Relaxed structures: Pb3Sn3S5Se

One point defect at a time was put into Pb3Sn3S5Se: S vacancy (site 1 of 5); Pb vacancy (next to 6 S); S-on-Pb antisite (next to 6 S). The perfect cell has 36 atoms. Its lattice was held, and the atoms relaxed.

Pb3Sn3S5Se (Cm), relaxed in PBEsol:
{"group": "Cm", "cell": {"a": 13.782, "b": 4.142, "c": 11.764, "beta": 115.68}, "sites": [["Pb", "2a", 0.0027, 0, 0.0072], ["Pb", "2a", 0.1676, 0.5, 0.3376], ["Pb", "2a", 0.1693, 0.5, 0.8388], ["S", "2a", 0.1625, 0.5, 0.5812], ["S", "2a", 0.1739, 0.5, 0.0875], ["S", "2a", 0.3368, 0, 0.9066], ["S", "2a", 0.3384, 0, 0.4084], ["S", "2a", 0.4981, 0.5, 0.2503], ["Se", "2a", 0.4933, 0.5, 0.7414], ["Sn", "2a", 0.3237, 0, 0.6687], ["Sn", "2a", 0.3346, 0, 0.1751], ["Sn", "2a", 0.4991, 0.5, 0.4972]]}

A neutral S vacancy (site 1 of 5) in Pb3Sn3S5Se (Cm), 36-atom cell, relaxed in PBEsol:
35
Lattice="6.8912 -6.2123 -0.0281 -6.8912 -6.2123 0.0281 5.0553 0 -10.6226" pbc="T T T"
Pb 5.065 -8.289 -10.547
Pb -1.839 -6.212 -10.546
Pb 5.065 -4.136 -10.547
S 6.975 -6.212 -9.708
S 0.116 -8.27 -9.618
S 0.116 -4.155 -9.618
Sn 1.928 -10.359 -8.759
Sn 1.928 -2.065 -8.759
Sn 1.804 -6.212 -8.587
S 3.786 -8.377 -7.873
S 3.786 -4.047 -7.873
S 3.781 0 -7.945
Pb 5.688 -6.212 -7.071
Pb -1.103 -8.175 -7.031
Pb -1.103 -4.249 -7.031
S 0.757 -10.374 -6.264
S 0.757 -2.05 -6.264
Sn 2.549 -8.277 -5.418
Sn 9.41 -6.212 -5.388
Sn 2.549 -4.147 -5.418
S 4.247 -10.219 -4.463
S 4.333 -6.212 -4.464
S 4.247 -2.206 -4.463
Sn 6.135 -8.271 -3.555
Sn 6.135 -4.154 -3.555
Sn -0.722 -6.212 -3.545
Se 8.108 -6.212 -2.758
Se 1.153 -8.266 -2.721
Se 1.153 -4.159 -2.721
Pb -3.729 -8.288 -1.724
Pb 3.15 -6.212 -1.745
Pb -3.729 -4.137 -1.724
S -1.754 -6.212 -1.146
S -1.796 -10.36 -0.963
S -1.796 -2.065 -0.963

A neutral Pb vacancy (next to 6 S) in Pb3Sn3S5Se (Cm), 36-atom cell, relaxed in PBEsol:
35
Lattice="6.8912 -6.2123 -0.0281 -6.8912 -6.2123 0.0281 5.0553 0 -10.6226" pbc="T T T"
Pb 5.128 -8.211 -10.474
Pb -1.837 -6.212 -10.523
Pb 5.128 -4.214 -10.474
S 0.111 -8.274 -9.669
S 6.971 -6.212 -9.735
S 0.111 -4.151 -9.669
Sn 1.898 -10.354 -8.725
Sn 1.944 -6.212 -8.717
Sn 1.898 -2.07 -8.725
S 3.645 -8.371 -7.952
S 3.645 -4.054 -7.952
S 3.765 0 -7.91
Pb 5.683 -10.296 -7.052
Pb 5.683 -2.128 -7.052
S 0.767 -6.212 -6.277
S 0.868 -10.267 -6.221
S 0.868 -2.157 -6.221
Sn 2.576 -8.284 -5.371
Sn 9.392 -6.212 -5.403
Sn 2.576 -4.141 -5.371
S 4.334 -10.34 -4.468
S 4.334 -2.084 -4.468
S 4.399 -6.212 -4.448
Sn 6.092 -8.206 -3.599
Sn 6.092 -4.218 -3.599
Sn -0.733 -6.212 -3.501
Se 1.138 -8.306 -2.76
Se 8.067 -6.212 -2.771
Se 1.138 -4.119 -2.76
Pb -3.723 -8.308 -1.699
Pb 3.148 -6.212 -1.742
Pb -3.723 -4.117 -1.699
S -1.779 -10.351 -1.026
S -1.807 -6.212 -1.007
S -1.779 -2.074 -1.026

A neutral S-on-Pb antisite (next to 6 S) in Pb3Sn3S5Se (Cm), 36-atom cell, relaxed in PBEsol:
36
Lattice="6.8912 -6.2123 -0.0281 -6.8912 -6.2123 0.0281 5.0553 0 -10.6226" pbc="T T T"
Pb 5.045 -12.334 -10.585
Pb 5.032 -8.203 -10.542
Pb 5.106 -4.217 -10.467
S 7.011 -10.25 -9.747
S 0.066 -8.203 -9.699
S 6.901 -6.241 -9.688
Sn 8.832 -8.241 -9.099
Sn 1.867 -10.291 -8.755
Sn 1.892 -6.194 -8.765
S 3.626 -3.937 -8.054
S 3.572 -8.325 -8.046
S 3.788 -12.285 -7.93
Pb 5.597 -10.187 -7.077
Pb 5.634 -2.072 -7.077
S 1.256 -2.291 -6.524
S 0.795 -10.196 -6.268
S 0.784 -6.161 -6.267
S 6.443 -7.493 -5.966
Sn 2.529 -12.351 -5.437
Sn 2.48 -8.295 -5.415
Sn 2.661 -4.353 -5.3
S 4.312 -10.373 -4.486
S 4.339 -2.008 -4.473
S 4.321 -6.197 -4.322
Sn 6.112 -4.165 -3.599
Sn 5.977 -8.208 -3.484
Sn -0.805 -6.222 -3.547
Se 1.086 -3.981 -2.91
Se 1.143 -8.252 -2.771
Se 8.028 -6.228 -2.763
Pb 3.062 -10.337 -1.794
Pb -3.747 -8.266 -1.735
Pb 3.033 -6.123 -1.706
S -1.823 -10.326 -1.027
S -1.844 -6.14 -1.012
S 4.955 -8.184 -0.933
